YPt2InSb (P4/nmm)

The starting structure is that of LaPt2Si2 (P4/nmm), with Si replaced by equal parts of In and Sb and La replaced by Y in one ordered arrangement.

The geometry is from PBEsol (our DFT code, 420 eV cutoff) under symmetry constraints. Values from the machine-learned potential PET-MAD-S 1.6 and r2SCAN (our DFT code) follow a separate relaxation.

Computing times, on virtual CPUs of a shared Intel Xeon (Granite Rapids) server
Method | k-points | One run
PBEsol (our DFT code) | 7×7×3 | 53 s on 1 CPU
r2SCAN (our DFT code) | 7×7×3 | 48 s on 1 CPU
PET-MAD-S 1.6 | n/a | under 1 s on 1 CPU
One run is the wall time to compute the 10-atom cell from scratch, at fixed geometry with those k-points, plus any analysis of its bands, orbitals and charges, which differs between methods.

A machine-learned potential finds that this structure, once disturbed, distorts and gains at least 131 meV per atom. Relaxed with PBEsol (VASP) in place of PBEsol (our DFT code), this cell has proportions that differ by 2%, so its geometry is uncertain. The density of states is a broadened average over interpolated bands, and can be 20% or more from the value at the Fermi level itself.

The crystal is tetragonal (P4/nmm). Its primitive cell in fractional coordinates:
a, b, c = 4.73, 4.73, 9.834 Å; α, β, γ = 90°, 90°, 90°
Y 0 0.5 0.2278
Y 0.5 0 0.7722
In 0 0.5 0.8781
In 0.5 0 0.1219
Sb 0 0 0.5
Sb 0.5 0.5 0.5
Pt 0 0 0
Pt 0.5 0.5 0
Pt 0 0.5 0.6169
Pt 0.5 0 0.3831

Method | Formation energy (eV/atom) | Volume per atom (Å³) | Density of states at E_F (states/eV per atom) | Highest phonon at Γ (cm⁻¹)
PBEsol | −0.611 | 22.00 | 0.61 | 210
PET-MAD-S 1.6 | −0.741 | 22.59 | n/a | 201
r2SCAN | −0.715 | 22.39 | 0.51 | n/a

It has no band gap in PBEsol.

At 0 K, PBEsol finds it unstable, with imaginary vibration at the zone centre (down to 59i cm⁻¹).